Relaxed structures: VWPd4

Films of VWPd4 were cut with (110) or (101) faces. Each has the bulk's composition, and bare surfaces. The in-plane lattice was held at the bulk's, and all atoms relaxed.

The (101) surface of VWPd4 (P4/mmm), 10.6 Å film, spin-polarized, relaxed in r2SCAN (doubtful):
24
Lattice="12.0551 0 0 0 2.7344 0 0 0 22.7725" pbc="T T F"
Pd 7.525 0 6.47
Pd 1.428 1.367 6.472
V 11.504 0 7.473
W 5.493 1.367 7.543
Pd 3.274 0 8.093
Pd 9.372 1.367 8.133
Pd 0.924 1.367 9.135
Pd 7.074 0 9.19
V 10.785 0 9.942
W 4.798 1.367 9.994
Pd 2.611 0 10.929
Pd 8.755 1.367 11.001
Pd 6.322 0 11.843
Pd 0.177 1.367 11.772
V 10.203 0 12.83
W 4.134 1.367 12.778
Pd 1.859 0 13.582
Pd 8.008 1.367 13.638
Pd 11.615 1.367 14.64
Pd 5.659 0 14.68
W 3.44 1.367 15.23
V 9.483 0 15.299
Pd 1.407 0 16.302
Pd 7.504 1.367 16.3

The (101) surface of VWPd4 (P4/mmm), 10.6 Å film, spin-polarized, relaxed in PBEsol:
24
Lattice="11.9486 0 0 0 2.7197 0 0 0 22.7725" pbc="T T F"
Pd 7.498 0 6.529
Pd 1.322 1.36 6.553
W 5.428 1.36 7.525
V 11.389 0 7.646
Pd 3.213 0 8.117
Pd 9.301 1.36 8.202
Pd 6.977 0 9.186
Pd 0.903 1.36 9.21
V 10.691 0 10.05
W 4.732 1.36 9.984
Pd 2.59 0 10.957
Pd 8.644 1.36 10.962
Pd 6.263 0 11.815
Pd 0.21 1.36 11.81
V 10.111 0 12.723
W 4.121 1.36 12.788
Pd 1.877 0 13.587
Pd 7.951 1.36 13.562
Pd 11.501 1.36 14.571
Pd 5.64 0 14.655
V 9.413 0 15.127
W 3.425 1.36 15.247
Pd 1.356 0 16.244
Pd 7.531 1.36 16.219
